Relaxed structures: ScIn2AlN4

In ScIn2AlN4, every Sc atom was replaced by Ga or Y. Each began in the structure of ScIn2AlN4, and the atoms and the lattice relaxed within its symmetry.

ScIn2AlN4 (Cmmm), relaxed in HSE06 (VASP):
{"group": "Cmmm", "cell": {"a": 6.332, "b": 8.931, "c": 3.182}, "sites": [["Al", "2d", 0, 0, 0.5], ["In", "4e", 0.25, 0.25, 0], ["N", "4g", 0.242, 0, 0], ["N", "4j", 0, 0.2351, 0.5], ["Sc", "2c", 0, 0.5, 0.5]]}

ScIn2AlN4 (Cmmm), relaxed in LDA (ABINIT):
{"group": "Cmmm", "cell": {"a": 6.271, "b": 8.86, "c": 3.151}, "sites": [["Al", "2d", 0, 0, 0.5], ["In", "4e", 0.25, 0.25, 0], ["N", "4g", 0.2423, 0, 0], ["N", "4j", 0, 0.2346, 0.5], ["Sc", "2c", 0, 0.5, 0.5]]}

GaIn2AlN4 (Cmmm), unstable to distortion according to a learned potential, relaxed in HSE06 (VASP):
{"group": "Cmmm", "cell": {"a": 6.243, "b": 9.112, "c": 3.107}, "sites": [["Al", "2d", 0, 0, 0.5], ["Ga", "2c", 0, 0.5, 0.5], ["In", "4e", 0.25, 0.25, 0], ["N", "4g", 0.2292, 0.5, 0], ["N", "4j", 0, 0.2144, 0.5]]}

GaIn2AlN4 (Cmmm), unstable to distortion according to a learned potential, relaxed in PBEsol (VASP):
{"group": "Cmmm", "cell": {"a": 6.244, "b": 9.16, "c": 3.11}, "sites": [["Al", "2d", 0, 0, 0.5], ["Ga", "2c", 0, 0.5, 0.5], ["In", "4e", 0.25, 0.25, 0], ["N", "4g", 0.2304, 0.5, 0], ["N", "4j", 0, 0.2139, 0.5]]}

YIn2AlN4 (Cmmm), relaxed in HSE06 (VASP):
{"group": "Cmmm", "cell": {"a": 6.464, "b": 9.026, "c": 3.26}, "sites": [["Al", "2d", 0, 0, 0.5], ["In", "4e", 0.25, 0.25, 0], ["N", "4g", 0.2306, 0, 0], ["N", "4j", 0, 0.2311, 0.5], ["Y", "2c", 0, 0.5, 0.5]]}

YIn2AlN4 (Cmmm), relaxed in PBEsol (VASP):
{"group": "Cmmm", "cell": {"a": 6.464, "b": 9.038, "c": 3.262}, "sites": [["Al", "2d", 0, 0, 0.5], ["In", "4e", 0.25, 0.25, 0], ["N", "4g", 0.2303, 0, 0], ["N", "4j", 0, 0.2306, 0.5], ["Y", "2c", 0, 0.5, 0.5]]}

YIn2AlN4 (Cmmm), relaxed in LDA (ABINIT):
{"group": "Cmmm", "cell": {"a": 6.408, "b": 8.957, "c": 3.232}, "sites": [["Al", "2d", 0, 0, 0.5], ["In", "4e", 0.25, 0.25, 0], ["N", "4g", 0.2295, 0, 0], ["N", "4j", 0, 0.2305, 0.5], ["Y", "2c", 0, 0.5, 0.5]]}

YIn2AlN4 (Cmmm), held on the lattice of ScIn2AlN4, relaxed in HSE06 (VASP):
{"group": "Cmmm", "cell": {"a": 6.332, "b": 8.932, "c": 3.182}, "sites": [["Al", "2d", 0, 0, 0.5], ["In", "4e", 0.25, 0.25, 0], ["N", "4g", 0.228, 0, 0], ["N", "4j", 0, 0.2321, 0.5], ["Y", "2c", 0, 0.5, 0.5]]}

YIn2AlN4 (Cmmm), held on the lattice of ScIn2AlN4, relaxed in PBEsol (VASP):
{"group": "Cmmm", "cell": {"a": 6.331, "b": 8.948, "c": 3.182}, "sites": [["Al", "2d", 0, 0, 0.5], ["In", "4e", 0.25, 0.25, 0], ["N", "4g", 0.2277, 0, 0], ["N", "4j", 0, 0.2315, 0.5], ["Y", "2c", 0, 0.5, 0.5]]}

YIn2AlN4 (Cmmm), held on the lattice of ScIn2AlN4, relaxed in r2SCAN (VASP):
{"group": "Cmmm", "cell": {"a": 6.354, "b": 8.965, "c": 3.192}, "sites": [["Al", "2d", 0, 0, 0.5], ["In", "4e", 0.25, 0.25, 0], ["N", "4g", 0.2271, 0, 0], ["N", "4j", 0, 0.2313, 0.5], ["Y", "2c", 0, 0.5, 0.5]]}
